Relaxed structures: TiCrP

The amount of As in TiCrP was varied, by putting it in place of one P atom (6-fold site) in cells of 27 and 18 atoms. In each cell the atoms and the lattice relaxed.

TiCrP (P-62m), relaxed in LDA (VASP):
{"group": "P-62m", "cell": {"a": 6.312, "c": 3.179}, "sites": [["Cr", "3f", 0, 0.2544, 0], ["P", "1b", 0, 0, 0.5], ["P", "2c", "1/3", "2/3", 0], ["Ti", "3g", 0, 0.5949, 0.5]]}

TiCrP (P-62m), relaxed in r2SCAN+rVV10 (VASP):
{"group": "P-62m", "cell": {"a": 6.371, "c": 3.222}, "sites": [["Cr", "3f", 0, 0.2543, 0], ["P", "1b", 0, 0, 0.5], ["P", "2c", "1/3", "2/3", 0], ["Ti", "3g", 0, 0.5959, 0.5]]}

As substituting for P (6-fold site) in TiCrP (P-62m), 11.1% As, relaxed in r2SCAN (VASP):
{"group": "R3m", "cell": {"a": 11.074, "c": 9.776}, "sites": [["As", "3a", 0, 0, 0.1662], ["Cr", "9b", 0.1699, 0.085, 0.6668], ["Cr", "9b", 0.1717, 0.0858, 0.3409], ["Cr", "9b", 0.1719, 0.086, 0.9923], ["P", "3a", 0, 0, 0.5025], ["P", "3a", 0, 0, 0.8315], ["P", "18c", 0.0001, 0.3332, 0], ["Ti", "9b", 0.0598, 0.5299, 0.8339], ["Ti", "9b", 0.063, 0.5315, 0.4992], ["Ti", "9b", 0.0634, 0.5317, 0.1669]]}

As substituting for P (6-fold site) in TiCrP (P-62m), 11.1% As, relaxed in PBEsol (Quantum ESPRESSO):
{"group": "R3m", "cell": {"a": 11.009, "c": 9.696}, "sites": [["As", "3a", 0, 0, 0.1661], ["Cr", "9b", 0.1698, 0.0849, 0.6669], ["Cr", "9b", 0.1714, 0.0857, 0.341], ["Cr", "9b", 0.1718, 0.0859, 0.9921], ["P", "3a", 0, 0, 0.5026], ["P", "3a", 0, 0, 0.8313], ["P", "18c", 0.0001, 0.3337, 0.6666], ["Ti", "9b", 0.0596, 0.5298, 0.834], ["Ti", "9b", 0.0619, 0.5309, 0.4991], ["Ti", "9b", 0.0629, 0.5314, 0.167]]}

As substituting for P (6-fold site) in TiCrP (P-62m), 11.1% As, relaxed in LDA (VASP):
{"group": "R3m", "cell": {"a": 10.951, "c": 9.625}, "sites": [["As", "3a", 0, 0, 0.1662], ["Cr", "9b", 0.1701, 0.085, 0.6669], ["Cr", "9b", 0.1716, 0.0858, 0.3406], ["Cr", "9b", 0.172, 0.086, 0.9926], ["P", "3a", 0, 0, 0.5025], ["P", "3a", 0, 0, 0.8314], ["P", "18c", 0.0001, 0.3336, 0.6666], ["Ti", "9b", 0.0595, 0.5297, 0.8339], ["Ti", "9b", 0.0618, 0.5309, 0.4992], ["Ti", "9b", 0.0627, 0.5313, 0.167]]}

As substituting for P (6-fold site) in TiCrP (P-62m), 11.1% As, relaxed in r2SCAN+rVV10 (VASP):
{"group": "R3m", "cell": {"a": 11.06, "c": 9.749}, "sites": [["As", "3a", 0, 0, 0.1662], ["Cr", "9b", 0.17, 0.085, 0.6668], ["Cr", "9b", 0.1717, 0.0859, 0.3406], ["Cr", "9b", 0.172, 0.086, 0.9926], ["P", "3a", 0, 0, 0.5024], ["P", "3a", 0, 0, 0.8316], ["P", "18c", 0.0001, 0.3336, 0.6666], ["Ti", "9b", 0.06, 0.53, 0.8338], ["Ti", "9b", 0.063, 0.5315, 0.4992], ["Ti", "9b", 0.0634, 0.5317, 0.167]]}

As substituting for P (6-fold site) in TiCrP (P-62m), 16.7% As, relaxed in r2SCAN (VASP):
{"group": "P-62m", "cell": {"a": 6.401, "c": 6.543}, "sites": [["As", "1a", 0, 0, 0], ["Cr", "6i", 0, 0.2583, 0.26], ["P", "1b", 0, 0, 0.5], ["P", "4h", "1/3", "2/3", 0.2505], ["Ti", "3f", 0, 0.5882, 0], ["Ti", "3g", 0, 0.5951, 0.5]]}

As substituting for P (6-fold site) in TiCrP (P-62m), 16.7% As, relaxed in PBEsol (Quantum ESPRESSO):
{"group": "P-62m", "cell": {"a": 6.363, "c": 6.492}, "sites": [["As", "1a", 0, 0, 0], ["Cr", "6i", 0, 0.258, 0.2606], ["P", "1b", 0, 0, 0.5], ["P", "4h", "1/3", "2/3", 0.2506], ["Ti", "3f", 0, 0.5875, 0], ["Ti", "3g", 0, 0.5941, 0.5]]}

As substituting for P (6-fold site) in TiCrP (P-62m), 16.7% As, relaxed in LDA (VASP):
{"group": "P-62m", "cell": {"a": 6.33, "c": 6.442}, "sites": [["As", "1a", 0, 0, 0], ["Cr", "6i", 0, 0.2583, 0.26], ["P", "1b", 0, 0, 0.5], ["P", "4h", "1/3", "2/3", 0.2505], ["Ti", "3f", 0, 0.5877, 0], ["Ti", "3g", 0, 0.5937, 0.5]]}

As substituting for P (6-fold site) in TiCrP (P-62m), 16.7% As, relaxed in r2SCAN+rVV10 (VASP):
{"group": "P-62m", "cell": {"a": 6.392, "c": 6.526}, "sites": [["As", "1a", 0, 0, 0], ["Cr", "6i", 0, 0.2584, 0.2598], ["P", "1b", 0, 0, 0.5], ["P", "4h", "1/3", "2/3", 0.2505], ["Ti", "3f", 0, 0.5882, 0], ["Ti", "3g", 0, 0.5952, 0.5]]}
